Relaxed structures: Cs4In2S5

In Cs4In2S5, one Cs atom in 16 (3-fold site) was replaced by Rb, Ba or Ra. All runs used one cell of 44 atoms, in which the atoms and the lattice relaxed.

Cs4In2S5 (P-1), relaxed in r2SCAN (our DFT code):
{"group": "P-1", "cell": {"a": 7.896, "b": 9.826, "c": 11.238, "alpha": 72.88, "beta": 70.06, "gamma": 84.19}, "sites": [["Cs", "2i", 0.0054, 0.2881, 0.4136], ["Cs", "2i", 0.0427, 0.6855, 0.0461], ["Cs", "2i", 0.2652, 0.9744, 0.1582], ["Cs", "2i", 0.3812, 0.3203, 0.5961], ["In", "2i", 0.38, 0.9112, 0.6664], ["In", "2i", 0.4679, 0.4938, 0.1589], ["S", "2i", 0.2222, 0.016, 0.8413], ["S", "2i", 0.2487, 0.6045, 0.3117], ["S", "2i", 0.2984, 0.0109, 0.4568], ["S", "2i", 0.3207, 0.6477, 0.729], ["S", "2i", 0.3361, 0.3522, 0.0585]]}

Cs4In2S5 (P-1), relaxed in r2SCAN+D3(BJ) (our DFT code):
{"group": "P-1", "cell": {"a": 7.812, "b": 9.751, "c": 11.16, "alpha": 72.96, "beta": 70.03, "gamma": 84.23}, "sites": [["Cs", "2i", 0.0066, 0.2882, 0.4133], ["Cs", "2i", 0.0422, 0.6849, 0.0467], ["Cs", "2i", 0.2652, 0.9741, 0.1584], ["Cs", "2i", 0.3804, 0.3206, 0.5958], ["In", "2i", 0.3794, 0.9107, 0.6668], ["In", "2i", 0.4681, 0.495, 0.1588], ["S", "2i", 0.221, 0.0165, 0.843], ["S", "2i", 0.2468, 0.6058, 0.313], ["S", "2i", 0.2965, 0.0102, 0.4569], ["S", "2i", 0.3177, 0.6462, 0.7295], ["S", "2i", 0.336, 0.3501, 0.0596]]}

Rb substituting for Cs (3-fold site) in Cs4In2S5 (P-1), 1 in 16, relaxed in r2SCAN (our DFT code):
44
Lattice="4.0969 -2.956 -10.1396 6.9281 -9.7755 -0.0538 -8.9106 -9.726 -0.0238" pbc="T T T"
Cs 3.31 -15.602 -9.727
Cs 4.289 -5.905 -9.657
S 6.354 -9.121 -9.562
S -1.6 -9.072 -9.536
In -0.979 -17.169 -8.587
Cs -2.148 -12.474 -8.583
Cs 5.802 -12.509 -8.61
S 1.972 -12.378 -8.579
S 9.873 -12.425 -8.573
In -0.024 -7.406 -8.521
S 0.986 -18.217 -7.455
S 1.948 -8.445 -7.394
S 5.874 -15.659 -7.015
S -2.014 -15.64 -7.033
In 0.48 -20.609 -6.824
In 1.468 -10.849 -6.806
Cs 1.313 -14.624 -6.079
Cs 5.029 -8.697 -5.998
Cs 2.26 -4.897 -6.03
Cs -2.889 -8.655 -5.907
S -0.686 -11.256 -5.583
S 7.231 -11.279 -5.573
S 2.799 -11.2 -4.666
S -5.124 -11.199 -4.631
Cs -2.912 -13.782 -4.264
Cs -0.2 -17.581 -4.171
Cs 5.005 -13.799 -4.25
Rb 1.017 -7.941 -4.152
In 0.636 -11.583 -3.441
In 1.63 -1.872 -3.381
S -3.82 -6.78 -3.161
S 4.115 -6.837 -3.209
S 0.131 -13.962 -2.782
S 1.123 -4.265 -2.744
In 2.093 -15.026 -1.656
S 0.167 -9.983 -1.718
S -7.772 -10.057 -1.635
Cs 4.276 -9.989 -1.647
Cs -3.668 -9.95 -1.63
In 3.102 -5.309 -1.637
S -4.221 -13.361 -0.662
S 3.666 -13.353 -0.642
Cs -2.185 -16.558 -0.536
Cs -1.186 -6.788 -0.531

Rb substituting for Cs (3-fold site) in Cs4In2S5 (P-1), 1 in 16, relaxed in PBEsol (our DFT code):
44
Lattice="4.0356 -2.9243 -10.0093 6.8361 -9.65 -0.0543 -8.7663 -9.5826 -0.0305" pbc="T T T"
Cs 3.291 -15.4 -9.618
Cs 4.242 -5.833 -9.544
S -1.59 -8.963 -9.401
S 6.246 -9.016 -9.422
In -0.943 -16.92 -8.479
Cs -2.106 -12.303 -8.472
Cs 5.726 -12.343 -8.493
S 9.744 -12.289 -8.493
S 1.96 -12.236 -8.503
In -0.013 -7.292 -8.418
S 1.029 -17.95 -7.366
S 1.965 -8.312 -7.304
S -1.98 -15.402 -6.926
S 5.793 -15.426 -6.915
In 0.501 -20.328 -6.755
In 1.462 -10.704 -6.733
Cs 1.284 -14.408 -6.001
Cs 4.969 -8.571 -5.925
Cs 2.205 -4.811 -5.948
Cs -2.829 -8.522 -5.841
S -0.691 -11.104 -5.521
S 7.11 -11.131 -5.509
S 2.791 -11.055 -4.603
S -5.014 -11.042 -4.571
Cs -2.864 -13.604 -4.213
Cs 4.938 -13.631 -4.198
Cs -0.154 -17.361 -4.132
Rb 1.035 -7.863 -4.093
In 0.63 -11.436 -3.39
In 1.597 -1.848 -3.326
S 4.078 -6.769 -3.188
S -3.743 -6.711 -3.153
S 0.103 -13.805 -2.757
S 1.074 -4.227 -2.707
S 0.168 -9.841 -1.663
In 2.074 -14.844 -1.646
S -7.656 -9.888 -1.589
Cs 4.22 -9.859 -1.633
Cs -3.602 -9.812 -1.623
In 3.061 -5.25 -1.62
S -4.12 -13.159 -0.677
S 3.649 -13.168 -0.664
Cs -2.147 -16.324 -0.523
Cs -1.174 -6.692 -0.517

Rb substituting for Cs (3-fold site) in Cs4In2S5 (P-1), 1 in 16, relaxed in HSE06 (our DFT code):
44
Lattice="4.1791 -3.0076 -10.1738 6.989 -9.8122 -0.1245 -8.9887 -9.7625 -0.022" pbc="T T T"
Cs 3.386 -15.69 -9.824
Cs 4.373 -5.963 -9.711
S 6.457 -9.17 -9.644
S -1.58 -9.119 -9.582
In -0.944 -17.285 -8.652
Cs 5.9 -12.587 -8.709
Cs -2.141 -12.549 -8.635
S 2.053 -12.451 -8.616
S 10.008 -12.499 -8.637
In 0.01 -7.481 -8.557
S 1.014 -18.336 -7.519
S 1.984 -8.521 -7.439
S -1.988 -15.755 -7.114
S 5.961 -15.765 -7.135
In 0.519 -20.716 -6.895
In 1.515 -10.918 -6.852
Cs 1.333 -14.694 -6.147
Cs 5.09 -8.75 -6.056
Cs 2.26 -4.928 -6.06
Cs -2.891 -8.699 -5.894
S -0.651 -11.307 -5.655
S 7.337 -11.325 -5.669
S 2.821 -11.268 -4.702
S -5.167 -11.277 -4.628
Cs -2.911 -13.856 -4.337
Cs 5.077 -13.872 -4.345
Cs -0.176 -17.669 -4.24
Rb 1.122 -8.032 -4.176
In 0.645 -11.639 -3.507
In 1.656 -1.888 -3.403
S -3.857 -6.791 -3.154
S 4.169 -6.849 -3.231
S 0.151 -14.007 -2.853
S 1.163 -4.272 -2.771
S 0.149 -10.04 -1.793
In 2.111 -15.072 -1.726
S -7.853 -10.11 -1.661
Cs 4.346 -10.041 -1.698
In 3.142 -5.319 -1.673
Cs -3.694 -9.996 -1.64
S -4.248 -13.439 -0.68
S 3.698 -13.424 -0.704
Cs -2.205 -16.622 -0.566
Cs -1.196 -6.822 -0.556

Ba substituting for Cs (3-fold site) in Cs4In2S5 (P-1), 1 in 16, relaxed in r2SCAN (our DFT code):
44
Lattice="4.3035 -2.961 -10.1368 7.1173 -9.7421 -0.1331 -9.027 -9.6039 0.0699" pbc="T T T"
Cs 3.603 -15.444 -9.788
Cs 4.481 -5.974 -9.68
S 6.667 -9.15 -9.573
S -1.475 -9.039 -9.382
Cs 6.348 -12.651 -8.777
S 10.188 -12.338 -8.685
In -0.791 -17.009 -8.589
S 2.438 -12.384 -8.521
Cs -2.351 -12.279 -8.376
In 0.129 -7.417 -8.362
S 1.205 -18.009 -7.438
S 2.268 -8.369 -7.441
S -1.88 -15.473 -7.052
In 1.785 -10.795 -6.86
In 0.672 -20.404 -6.817
S -0.702 -6.092 -6.502
Cs 5.376 -8.695 -6.127
Cs 1.369 -14.502 -6.044
Cs 2.507 -4.786 -6.046
S 7.529 -11.269 -5.69
S -0.428 -10.967 -5.696
Cs -2.928 -8.604 -5.686
S 2.965 -10.912 -4.621
S -5.153 -11.135 -4.524
Cs 5.132 -13.64 -4.346
Ba 1.222 -8.015 -4.35
Cs -2.88 -13.688 -4.206
Cs 0.008 -17.488 -4.129
In 0.738 -11.528 -3.444
S 4.056 -6.89 -3.362
In 1.685 -1.956 -3.394
S -3.845 -6.622 -3.021
S 1.099 -4.366 -2.793
S 0.123 -13.951 -2.725
S 0.229 -9.66 -1.922
Cs 4.691 -9.977 -1.776
In 3.11 -5.371 -1.693
In 2.139 -14.906 -1.597
S -7.807 -10.003 -1.536
Cs -3.965 -9.775 -1.369
S -4.256 -13.307 -0.722
Cs -2.143 -16.337 -0.52
S 3.549 -13.089 -0.536
Cs -1.159 -6.748 -0.548

Ba substituting for Cs (3-fold site) in Cs4In2S5 (P-1), 1 in 16, relaxed in PBEsol (our DFT code):
44
Lattice="4.2565 -2.9343 -10.0007 7.0384 -9.6035 -0.1466 -8.9035 -9.4499 0.0598" pbc="T T T"
Cs 3.588 -15.22 -9.709
Cs 4.445 -5.916 -9.556
S 6.585 -9.053 -9.425
S -1.477 -8.918 -9.246
Cs 6.323 -12.495 -8.677
S 10.072 -12.187 -8.608
In -0.756 -16.746 -8.487
S 2.456 -12.245 -8.455
Cs -2.352 -12.095 -8.254
In 0.14 -7.312 -8.238
S 1.253 -17.714 -7.352
S 2.303 -8.239 -7.375
S -1.855 -15.225 -6.95
In 0.694 -20.096 -6.752
In 1.806 -10.651 -6.804
S -0.655 -6.024 -6.347
Cs 5.327 -8.57 -6.063
Cs 1.337 -14.283 -5.995
Cs 2.469 -4.707 -5.945
S -0.413 -10.79 -5.653
S 7.428 -11.114 -5.634
Cs -2.875 -8.469 -5.596
S 2.962 -10.771 -4.559
S -5.06 -10.968 -4.455
Cs 5.085 -13.464 -4.315
Ba 1.227 -7.925 -4.327
Cs -2.85 -13.5 -4.158
Cs 0.05 -17.237 -4.091
In 0.736 -11.362 -3.42
S 4.02 -6.817 -3.358
In 1.654 -1.934 -3.332
S -3.781 -6.535 -3.001
S 0.106 -13.749 -2.733
S 1.048 -4.327 -2.749
S 0.233 -9.518 -1.894
Cs 4.676 -9.83 -1.784
In 3.069 -5.319 -1.679
In 2.126 -14.68 -1.594
S -7.701 -9.822 -1.486
Cs -3.949 -9.623 -1.347
S -4.172 -13.094 -0.754
Cs -1.127 -6.674 -0.562
Cs -2.115 -16.068 -0.511
S 3.494 -12.843 -0.547

Ba substituting for Cs (3-fold site) in Cs4In2S5 (P-1), 1 in 16, relaxed in HSE06 (VASP):
44
Lattice="4.42 -3.0118 -10.1655 7.1732 -9.8077 -0.221 -9.1444 -9.7022 0.1046" pbc="T T T"
Cs 3.722 -15.55 -9.922
Cs 4.626 -6.059 -9.755
S 6.779 -9.21 -9.644
S -1.456 -9.096 -9.446
Cs 6.509 -12.699 -8.882
S 10.302 -12.41 -8.753
In -0.78 -17.195 -8.614
S 2.571 -12.553 -8.552
Cs -2.43 -12.383 -8.37
In 0.189 -7.554 -8.375
S 2.338 -8.551 -7.516
S 1.214 -18.188 -7.445
S -1.892 -15.638 -7.112
In 1.872 -10.959 -6.915
In 0.69 -20.576 -6.843
S -0.595 -6.303 -6.449
Cs 1.325 -14.649 -6.151
Cs 5.451 -8.75 -6.185
Cs 2.495 -4.799 -6.044
S 7.644 -11.309 -5.789
S -0.371 -11.107 -5.788
Cs -2.914 -8.707 -5.592
S 2.984 -11.109 -4.634
Cs 5.223 -13.832 -4.514
S -5.216 -11.265 -4.469
Ba 1.317 -8.168 -4.448
Cs 0.039 -17.629 -4.155
Cs -2.939 -13.86 -4.208
In 0.736 -11.612 -3.55
S 4.058 -6.936 -3.393
In 1.719 -1.938 -3.397
S -3.911 -6.66 -2.988
S 0.169 -13.951 -2.841
S 1.126 -4.324 -2.798
S 0.239 -9.778 -2.035
Cs 4.795 -10.067 -1.851
In 2.169 -14.957 -1.677
In 3.115 -5.396 -1.733
S -7.891 -10.073 -1.51
Cs -4.121 -9.876 -1.308
S -4.334 -13.472 -0.713
S 3.558 -13.177 -0.565
Cs -1.167 -6.897 -0.586
Cs -2.254 -16.448 -0.467
